Computed properties of Ge8SSe3Te4 (R-3m)

This crystal was modelled from Pb8SSe3Te4 (R-3m) by replacing Pb by Ge.

The geometry is from r2SCAN (our DFT code, 500 eV cutoff) under symmetry constraints. Single-point runs followed with the hybrid HSE06 (our DFT code) and the hybrid HSE12s+SOC (our DFT code). Values from PBEsol (our DFT code) follow a separate relaxation.

Computing times, on virtual CPUs of a shared AMD EPYC server
Method | k-points | One run
r2SCAN (our DFT code) | 3×3×3 | 53 s on 1 CPU
r2SCAN (VASP) | 3×3×3 | not given
PBEsol (our DFT code) | 3×3×3 | 29 s on 1 CPU
r2SCAN+rVV10+SOC (our DFT code) | 3×3×3 | 55 s on 4 CPUs
HSE12s+SOC (our DFT code) | 2×2×2 | 3.7 min on 6 CPUs
HSE06 (our DFT code) | 2×2×2 | 57 s on 2 CPUs
One run is the wall time to compute the 16-atom cell from scratch, at fixed geometry with those k-points, plus any analysis of its bands, orbitals and charges, which differs between methods. Semilocal runs correct the energies, forces and stresses of HSE06 (our DFT code) for a coarse k-mesh, and a single run's time leaves them out.

A machine-learned potential finds that this structure, once disturbed, distorts and gains at least 25 meV per atom. The formation energy's elemental references include the S8 molecule. HSE12s is a refit of the screened hybrid HSE06, with more exact exchange of half the range. The HSE06 k-mesh is coarse, which can put its gap about 0.1 eV off.

data_Ge8SSe3Te4
_symmetry_space_group_name_H-M 'R-3m'
_symmetry_Int_Tables_number 166
_cell_length_a 8.191
_cell_length_b 8.191
_cell_length_c 19.939
_cell_angle_alpha 90
_cell_angle_beta 90
_cell_angle_gamma 120
loop_
_atom_site_label
_atom_site_fract_x
_atom_site_fract_y
_atom_site_fract_z
S1 0 0 0.5
Se1 0 0.5 0.5
Te1 0 0 0
Te2 0 0.5 0
Ge1 0 0 0.2445
Ge2 0.1691 0.3381 0.0899

The polar vibrations of monochalcogenides of Ge, Sn or Pb are sensitive to the pseudopotential, the basis and, with a narrow gap or none, the k-mesh. Under one functional, two programs can differ on them by tens of cm⁻¹, and even on whether the cell is stable, so a difference between methods needn't come from the functional. At 0 K, PBEsol finds it unstable, with imaginary vibration at the zone centre (down to 110i cm⁻¹).

Property | Method and value
Band gap (eV) | r2SCAN gives 0.23, HSE06 gives 0.46, PBEsol gives 0.02, HSE12s+SOC gives 0.32
Formation energy (eV/atom) | r2SCAN gives −0.046, PBEsol gives −0.152
Volume per atom (Å³) | r2SCAN gives 24.14, PBEsol gives 23.32
Bulk modulus (GPa) | PBEsol gives 61
Harmonic-mean electron mass (m_e) | HSE06 gives 0.112
Harmonic-mean hole mass (m_e) | HSE06 gives 0.04

The r2SCAN gap is so narrow that the bands may be crossed or inverted. GAM in the program VASP disagrees on the volume per atom, giving 26.99 Å³.